Relaxed structures: Sr2MnTeO6

Films of Sr2MnTeO6 with (100) faces were cut to different thicknesses. Each has the bulk's composition, and bare surfaces. Indices refer to the conventional cell of the ordered crystal (I4/m). The in-plane lattice was held at the bulk's, and all atoms relaxed.

Sr2MnTeO6 (I4/m), spin-polarized, not the ground state, relaxed in r2SCAN:
{"group": "I4/m", "cell": {"a": 5.642, "c": 8.143}, "sites": [["Mn", "2a", 0, 0, 0], ["O", "4e", 0, 0, 0.2624], ["O", "8h", 0.1923, 0.7169, 0.5], ["Sr", "4d", 0, 0.5, 0.25], ["Te", "2b", 0, 0, 0.5]]}

Sr2MnTeO6 (I4/m), spin-polarized, not the ground state, relaxed in r2SCAN+rVV10:
{"group": "I4/m", "cell": {"a": 5.62, "c": 8.121}, "sites": [["Mn", "2a", 0, 0, 0], ["O", "4e", 0, 0, 0.262], ["O", "8h", 0.1927, 0.7162, 0.5], ["Sr", "4d", 0, 0.5, 0.25], ["Te", "2b", 0, 0, 0.5]]}

The (100) surface of Sr2MnTeO6 (I4/m), 5.6 Å film, spin-polarized, not the ground state, relaxed in r2SCAN:
20
Lattice="5.6418 0 0 0 8.1435 0 0 0 18.1713" pbc="T T F"
O 0.921 0 6.684
O 4.279 4.072 6.76
Te 2.582 0 7.534
Sr 5.546 2.099 7.721
Sr 5.546 6.045 7.721
O 2.646 2.162 7.806
O 2.646 5.982 7.806
Mn 2.96 4.072 7.854
O 4.595 0 8.809
O 1.005 4.072 8.878
O 1.816 0 9.294
O 3.868 4.072 9.362
Mn 5.502 0 10.317
O 0.175 1.91 10.365
O 0.175 6.234 10.365
Sr 2.917 1.973 10.45
Sr 2.917 6.171 10.45
Te 0.239 4.072 10.637
O 4.184 0 11.411
O 1.9 4.072 11.487

The (100) surface of Sr2MnTeO6 (I4/m), 5.6 Å film, spin-polarized, not the ground state, relaxed in PBEsol:
20
Lattice="5.6123 0 0 0 8.1193 0 0 0 18.1713" pbc="T T F"
O 0.905 0 6.681
O 4.276 4.06 6.785
Te 2.577 0 7.54
Sr 5.536 2.092 7.736
Sr 5.536 6.027 7.736
O 2.648 2.161 7.821
O 2.648 5.958 7.821
Mn 2.962 4.06 7.875
O 4.571 0 8.776
O 1.015 4.06 8.86
O 1.791 0 9.311
O 3.848 4.06 9.395
Mn 5.456 0 10.296
O 0.158 1.899 10.35
Sr 2.883 1.967 10.435
O 0.158 6.221 10.35
Sr 2.883 6.152 10.435
Te 0.23 4.06 10.631
O 4.143 0 11.386
O 1.901 4.06 11.491

The (100) surface of Sr2MnTeO6 (I4/m), 5.6 Å film, spin-polarized, not the ground state, relaxed in r2SCAN+rVV10:
20
Lattice="5.6202 0 0 0 8.1212 0 0 0 18.1713" pbc="T T F"
O 0.907 0 6.693
O 4.254 4.061 6.759
Te 2.571 0 7.539
Sr 5.516 2.095 7.723
Sr 5.516 6.027 7.723
O 2.636 2.151 7.814
O 2.636 5.97 7.814
Mn 2.939 4.061 7.859
O 4.566 0 8.813
O 1.009 4.061 8.871
O 1.801 0 9.3
O 3.864 4.061 9.358
Mn 5.491 0 10.313
O 0.174 1.91 10.357
Sr 2.915 1.966 10.448
O 0.174 6.212 10.357
Sr 2.915 6.155 10.448
Te 0.239 4.061 10.632
O 4.177 0 11.412
O 1.903 4.061 11.478

The (100) surface of Sr2MnTeO6 (I4/m), 8.4 Å film, spin-polarized, not the ground state, relaxed in r2SCAN:
30
Lattice="5.6418 0 0 0 8.1435 0 0 0 20.9775" pbc="T T F"
O 0.843 0 6.666
O 4.239 4.072 6.849
Te 2.508 0 7.537
Sr 5.418 2.028 7.732
Sr 5.418 6.116 7.732
O 2.615 2.115 7.842
O 2.615 6.029 7.842
Mn 2.851 4.072 7.882
O 0.955 4.072 8.803
O 4.443 0 9.06
O 1.634 0 9.251
O 3.932 4.072 9.552
Mn 0 0 10.489
Sr 2.821 1.873 10.489
O 0 2.144 10.489
Te 0 4.072 10.489
O 0 5.999 10.489
Sr 2.821 6.27 10.489
O 1.71 4.072 11.426
O 4.008 0 11.726
O 1.199 0 11.917
O 4.687 4.072 12.175
O 3.026 2.115 13.135
Mn 2.791 4.072 13.095
O 3.026 6.029 13.135
Sr 0.224 2.028 13.246
Sr 0.224 6.116 13.246
Te 3.134 0 13.44
O 1.402 4.072 14.129
O 4.798 0 14.311

The (100) surface of Sr2MnTeO6 (I4/m), 8.4 Å film, spin-polarized, not the ground state, relaxed in PBEsol:
30
Lattice="5.6123 0 0 0 8.1193 0 0 0 20.9775" pbc="T T F"
O 0.817 0 6.689
O 4.222 4.06 6.867
Te 2.495 0 7.56
Sr 5.39 2.028 7.751
Sr 5.39 6.091 7.751
O 2.612 2.12 7.862
Mn 2.841 4.06 7.898
O 2.612 5.999 7.862
O 0.947 4.06 8.777
O 4.426 0 9.055
O 1.62 0 9.297
O 3.882 4.06 9.559
Mn 0 0 10.489
Sr 2.806 1.873 10.489
O 0 2.105 10.489
Te 0 4.06 10.489
O 0 6.014 10.489
Sr 2.806 6.246 10.489
O 1.73 4.06 11.419
O 3.993 0 11.681
O 1.186 0 11.923
O 4.666 4.06 12.201
O 3 2.12 13.115
Mn 2.772 4.06 13.079
O 3 5.999 13.115
Sr 0.223 2.028 13.226
Sr 0.223 6.091 13.226
Te 3.117 0 13.418
O 1.39 4.06 14.11
O 4.795 0 14.289

The (100) surface of Sr2MnTeO6 (I4/m), 8.4 Å film, spin-polarized, not the ground state, relaxed in r2SCAN+rVV10:
30
Lattice="5.6202 0 0 0 8.1212 0 0 0 20.9775" pbc="T T F"
O 0.837 0 6.672
O 4.228 4.061 6.857
Te 2.504 0 7.541
Sr 5.399 2.021 7.741
Sr 5.399 6.101 7.741
O 2.604 2.108 7.852
Mn 2.838 4.061 7.887
O 2.604 6.013 7.852
O 0.954 4.061 8.806
O 4.415 0 9.065
O 1.621 0 9.252
O 3.914 4.061 9.554
Mn 0 0 10.489
Sr 2.81 1.866 10.489
O 0 2.134 10.489
Te 0 4.061 10.489
O 0 5.987 10.489
Sr 2.81 6.255 10.489
O 1.706 4.061 11.424
O 3.999 0 11.725
O 1.205 0 11.912
O 4.666 4.061 12.171
O 3.016 2.108 13.126
Mn 2.782 4.061 13.09
O 3.016 6.013 13.126
Sr 0.221 2.021 13.237
Sr 0.221 6.101 13.237
Te 3.117 0 13.436
O 1.392 4.061 14.121
O 4.783 0 14.306

The (100) surface of Sr2MnTeO6 (I4/m), 11.2 Å film, spin-polarized, not the ground state, relaxed in r2SCAN:
40
Lattice="5.6418 0 0 0 8.1435 0 0 0 23.7837" pbc="T T F"
O 0.811 0 6.715
O 4.254 4.072 6.799
Te 2.474 0 7.56
Sr 5.401 2.091 7.728
Sr 5.401 6.052 7.728
O 2.576 2.101 7.842
Mn 2.795 4.072 7.779
O 2.576 6.042 7.842
O 1.035 4.072 8.921
O 4.534 0 9.053
O 1.681 0 9.332
O 4.018 4.072 9.535
Mn 5.625 0 10.467
Sr 2.792 2.004 10.455
Sr 2.792 6.14 10.455
O 0.026 2.146 10.563
Te 5.64 4.072 10.554
O 0.026 5.998 10.563
O 3.916 0 11.631
O 1.62 4.072 11.653
O 1.201 0 12.13
O 4.547 4.072 12.153
Te 2.823 0 13.229
O 2.795 1.926 13.221
O 2.795 6.218 13.221
Sr 0.029 2.068 13.329
Mn 2.838 4.072 13.317
Sr 0.029 6.075 13.329
O 4.445 0 14.249
O 1.14 4.072 14.452
O 3.929 4.072 14.731
O 1.786 0 14.863
O 0.245 1.971 15.942
O 0.245 6.173 15.942
Mn 0.026 0 16.005
Sr 3.062 1.981 16.056
Sr 3.062 6.163 16.056
Te 0.347 4.072 16.224
O 4.208 0 16.985
O 2.01 4.072 17.068

The (100) surface of Sr2MnTeO6 (I4/m), 11.2 Å film, spin-polarized, not the ground state, relaxed in PBEsol:
40
Lattice="5.6123 0 0 0 8.1193 0 0 0 23.7837" pbc="T T F"
O 0.777 0 6.744
O 4.222 4.06 6.832
Te 2.454 0 7.592
Sr 5.362 2.09 7.754
Mn 2.774 4.06 7.814
Sr 5.362 6.03 7.754
O 2.572 2.106 7.873
O 2.572 6.013 7.873
O 1.006 4.06 8.891
O 4.487 0 9.04
O 1.642 0 9.382
O 3.949 4.06 9.555
Mn 5.577 0 10.462
Sr 2.762 1.996 10.47
Sr 2.762 6.123 10.47
O 0.016 2.117 10.565
Te 5.601 4.06 10.559
O 0.016 6.002 10.565
O 3.908 0 11.592
O 1.632 4.06 11.659
O 1.174 0 12.125
O 4.511 4.06 12.191
Te 2.817 0 13.225
O 2.79 1.942 13.219
O 2.79 6.177 13.219
Sr 0.044 2.063 13.314
Mn 2.842 4.06 13.322
Sr 0.044 6.056 13.314
O 4.47 0 14.229
O 1.164 4.06 14.401
O 3.931 4.06 14.743
O 1.801 0 14.893
O 0.235 1.954 15.911
O 0.235 6.165 15.911
Mn 0.032 0 15.97
Sr 3.056 1.97 16.03
Sr 3.056 6.149 16.03
Te 0.352 4.06 16.192
O 4.197 0 16.952
O 2.029 4.06 17.04

The (100) surface of Sr2MnTeO6 (I4/m), 11.2 Å film, spin-polarized, not the ground state, relaxed in r2SCAN+rVV10:
40
Lattice="5.6202 0 0 0 8.1212 0 0 0 23.7837" pbc="T T F"
O 0.808 0 6.729
O 4.245 4.061 6.811
Te 2.474 0 7.57
Sr 5.385 2.083 7.742
Sr 5.385 6.038 7.742
Mn 2.784 4.061 7.788
O 2.566 2.095 7.857
O 2.566 6.026 7.857
O 1.036 4.061 8.931
O 4.505 0 9.057
O 1.672 0 9.341
O 3.998 4.061 9.54
Mn 5.603 0 10.469
Sr 2.781 1.998 10.461
Sr 2.781 6.123 10.461
O 0.024 2.137 10.568
Te 5.617 4.061 10.558
O 0.024 5.984 10.568
O 3.908 0 11.632
O 1.614 4.061 11.659
O 1.196 0 12.124
O 4.522 4.061 12.152
Te 2.813 0 13.226
O 2.786 1.924 13.216
O 2.786 6.197 13.216
Sr 0.029 2.063 13.322
Mn 2.828 4.061 13.314
Sr 0.029 6.058 13.322
O 4.432 0 14.244
O 1.138 4.061 14.443
O 3.926 4.061 14.727
O 1.774 0 14.853
O 0.244 1.965 15.927
O 0.244 6.156 15.927
Mn 0.026 0 15.996
Sr 3.046 1.978 16.042
Sr 3.046 6.144 16.042
Te 0.336 4.061 16.214
O 4.185 0 16.973
O 2.002 4.061 17.055
